Crystal record: WCo4Al3 (I4/mmm)

WCo4Al3 was modelled from TaCo4Al3 (I4/mmm) by replacing Ta by W.

VASP relaxed the cell in PBEsol, with PBE PAW potentials (Al, Co, W_sv), a 450 eV cutoff, Gaussian smearing of 0.1 eV. A copy was also relaxed with the machine-learned potential SevenNet-l3i5.

Computing times, on virtual CPUs of a shared Intel Xeon server
Method | k-points | One run
PBEsol (VASP) | 9×9×9 | not given
TM (VASP) | 9×9×9 | not given
r2SCAN+rVV10 (VASP) | 9×9×9 | not given
SevenNet-l3i5 | n/a | 1.3 s on 1 CPU
PBEsol+DMFT (w2dynamics) | 10×10×10 | 6.5 min on 8 CPUs
One run is the wall time to compute the 8-atom cell from scratch, at fixed geometry with those k-points, plus any analysis of its bands, orbitals and charges, which differs between methods. DMFT's k-points and times are for primitive cells, which can have fewer atoms, and one run covers its bands and all the iterations of its loop.

The anisotropy is the energy with the spins across an axis, as a mean over such directions, less that with them along it. Here that axis is the crystal's main axis of symmetry. It is the spin-orbit part alone, with no dipolar or shape energy, for a perfectly ordered crystal at 0 K, from the magnetic force theorem on a finer k-mesh than the one listed (in the first method, 16×16×16). In tests on 17 metals, PBEsol gave the measured sign for 16, but came within a factor of two for only 10. Bulk WCo4Al3 was computed with parallel spins. At its relaxed geometry under PBEsol, the lower of two antiparallel starts ends about 30 meV per magnetic atom higher, and no other order was tried.

data_WCo4Al3
_symmetry_space_group_name_H-M 'I4/mmm'
_symmetry_Int_Tables_number 139
_cell_length_a 4.087
_cell_length_b 4.087
_cell_length_c 11.394
_cell_angle_alpha 90
_cell_angle_beta 90
_cell_angle_gamma 90
loop_
_atom_site_label
_atom_site_fract_x
_atom_site_fract_y
_atom_site_fract_z
Al1 0 0 0.5
Al2 0 0 0.2508
Co1 0 0.5 0.1239
W1 0 0 0

Property | PBEsol | SevenNet-l3i5
Formation energy (eV/atom) | −0.432 | −0.447
Spin moment per atom (μB) | 0.36 | n/a
Volume per atom (Å³) | 11.89 | 12.45
Magnetocrystalline anisotropy (positive for an easy axis), in meV/atom | 0.029 | n/a

It has no band gap in PBEsol, and the states at the Fermi level are mainly Co d. The force field EAM disagrees on the volume per atom, giving 13.52 Å³. Dynamical mean-field theory (PBEsol+DMFT in w2dynamics; U = 7.3 eV and J = 0.88 eV on Co d) describes the paramagnet at 600 K. Such results depend on U and J. The paramagnet is a Fermi liquid. It has a mass enhancement of 1.7 and no large unscreened d moment.

At 0 K, SevenNet-l3i5 finds no imaginary vibration in a supercell of 64 atoms.